Computed properties of Pb2HfTiO6 (R3)

This crystal was modelled from PbHfO3 (R-3) by replacing 50% of the Hf by Zr in an ordered pattern, then replacing Zr by Ti.

Method
The geometry is from r2SCAN (our DFT code, 500 eV cutoff) under symmetry constraints. Single-point runs followed with the hybrid HSE06 (VASP). Values from PBEsol (our DFT code) and the machine-learned potential MACE-MPA-0 follow a separate relaxation.

Computing times, on virtual CPUs of a shared AMD EPYC server
Method | k-points | One run
r2SCAN (our DFT code) | 6×6×6 | 76 s on 1 CPU
PBEsol (our DFT code) | 6×6×6 | 42 s on 1 CPU
LAK (VASP) | 6×6×6 | not given
B3LYP (VASP) | 3×3×3 | not given
HSE06 (VASP) | 3×3×3 | not given
MACE-MPA-0 | n/a | under 1 s on 1 CPU
One run is the wall time to compute the 10-atom cell from scratch, at fixed geometry with those k-points, plus any analysis of its bands, orbitals and charges, which differs between methods.

Spin-orbit coupling is left out of the properties listed below, though the crystal holds Pb.

Structure
The crystal is trigonal, R3 (No. 146, hexagonal axes), with a = 5.332 Å, c = 20.531 Å. Its sites are O 9b (0.0227, 0.3182, 0.2801), 9b (0.0143, 0.6430, 0.0531); Ti 3a (0, 0, 0.3338); Hf 3a (0, 0, 0.6663); Pb 3a (0, 0, 0.1088), 3a (0, 0, 0.8915). Hf has 6 O at 2.07 to 2.08 Å; Ti has 6 O at 1.97 Å; Pb has 3 O at 2.25 Å.

Stability
At 0 K, r2SCAN finds no imaginary vibration at the zone centre.

Properties
Property | r2SCAN | HSE06 | PBEsol | MACE-MPA-0
Band gap (eV) | 2.71 | 3.42 | 2.32 | n/a
Formation energy (eV/atom) | −2.620 | n/a | −2.430 | −2.596
Volume per atom (Å³) | 16.85 | n/a | 15.97 | 18.45
Mean static permittivity | 17.9 | n/a | 20.6 | n/a
Bulk modulus (GPa) | n/a | n/a | 38 | 25
Harmonic-mean electron mass (m_e) | 1.169 | n/a | 1.181 | n/a

In r2SCAN the gap is indirect; the valence edge is mainly O p and Pb s. BLYP in the program VASP has no result, as it relaxes the parent to another structure. Local-orbital LDA+U in the program SIESTA has no result, as it relaxes the parent to another structure.